Relaxed structures: UIr2Si2

Films of UIr2Si2 with (100) faces were cut to different thicknesses. Each has the bulk's composition, and bare surfaces. The in-plane lattice was held at the bulk's, and all atoms relaxed.

UIr2Si2 (P4/nmm), spin-polarized, not the ground state, relaxed in r2SCAN (doubtful):
{"group": "P4/nmm", "origin": 2, "cell": {"a": 4.138, "c": 9.795}, "sites": [["Ir", "2a", 0.25, 0.75, 0], ["Ir", "2c", 0.25, 0.25, 0.6277], ["Si", "2b", 0.25, 0.75, 0.5], ["Si", "2c", 0.25, 0.25, 0.8686], ["U", "2c", 0.25, 0.25, 0.2564]]}

The (100) surface of UIr2Si2 (P4/nmm), 4.1 Å film, spin-polarized, not the ground state, relaxed in PBEsol:
10
Lattice="4.0579 0 0 0 9.8069 0 0 0 15.0293" pbc="T T F"
Si 0 8.639 6.124
U 0 1.839 6.403
Ir 2.029 9.782 6.55
Si 2.029 5.462 6.893
Ir 0 6.597 7.384
Ir 2.029 3.21 7.645
Si 0 4.345 8.136
Ir 0 0.025 8.48
U 2.029 7.968 8.627
Si 2.029 1.168 8.906

The (100) surface of UIr2Si2 (P4/nmm), 4.1 Å film, spin-polarized, not the ground state, relaxed in r2SCAN (doubtful):
10
Lattice="4.1382 0 0 0 9.7936 0 0 0 15.0293" pbc="T T F"
U 0 1.776 6.171
Si 0 8.584 6.217
Ir 2.069 9.693 6.563
Si 2.069 5.528 7.049
Ir 2.069 3.21 7.511
Ir 0 6.583 7.518
Si 0 4.266 7.981
Ir 0 0.101 8.466
Si 2.069 1.209 8.812
U 2.069 8.017 8.859

The (100) surface of UIr2Si2 (P4/nmm), 6.1 Å film, spin-polarized, not the ground state, relaxed in PBEsol:
15
Lattice="4.0579 0 0 0 9.8069 0 0 0 17.0587" pbc="T T F"
Si 0 8.66 6.309
Si 2.029 4.911 6.45
Ir 2.029 0.01 6.588
U 0 2.331 6.63
Ir 0 6.215 6.608
Ir 0 0.006 8.529
Si 2.029 1.236 8.529
Ir 2.029 3.566 8.529
Si 0 4.867 8.529
U 2.029 7.368 8.529
U 0 2.331 10.429
Ir 2.029 0.01 10.471
Ir 0 6.215 10.451
Si 2.029 4.911 10.608
Si 0 8.66 10.75

The (100) surface of UIr2Si2 (P4/nmm), 8.1 Å film, spin-polarized, not the ground state, relaxed in PBEsol:
20
Lattice="4.0579 0 0 0 9.8069 0 0 0 19.088" pbc="T T F"
Si 0 8.906 6.285
Si 2.029 4.994 6.359
Ir 0 6.4 6.472
Ir 2.029 0.261 6.692
U 0 2.405 6.746
U 2.029 7.429 8.24
Si 0 5.03 8.432
Ir 2.029 3.754 8.48
Ir 0 0.14 8.566
Si 2.029 1.427 8.765
Si 0 8.38 10.323
Ir 2.029 9.667 10.522
Ir 0 6.053 10.608
Si 2.029 4.777 10.656
U 0 2.378 10.848
U 2.029 7.402 12.342
Ir 0 9.546 12.396
Ir 2.029 3.407 12.616
Si 0 4.813 12.729
Si 2.029 0.901 12.803

The (100) surface of UIr2Si2 (P4/nmm), 8.1 Å film, spin-polarized, not the ground state, relaxed in r2SCAN (doubtful):
20
Lattice="4.1382 0 0 0 9.7936 0 0 0 19.088" pbc="T T F"
Si 0 8.718 6.326
Si 2.069 5.028 6.368
Ir 0 6.262 6.409
U 0 2.327 6.626
Ir 2.069 0.023 6.653
Ir 2.069 3.71 8.398
U 2.069 7.334 8.376
Si 0 4.989 8.512
Ir 0 0.092 8.559
Si 2.069 1.336 8.614
Si 0 8.458 10.474
Ir 2.069 9.702 10.529
Si 2.069 4.804 10.576
U 0 2.46 10.712
Ir 0 6.084 10.69
Ir 0 9.771 12.435
U 2.069 7.467 12.462
Ir 2.069 3.531 12.679
Si 0 4.766 12.72
Si 2.069 1.075 12.762
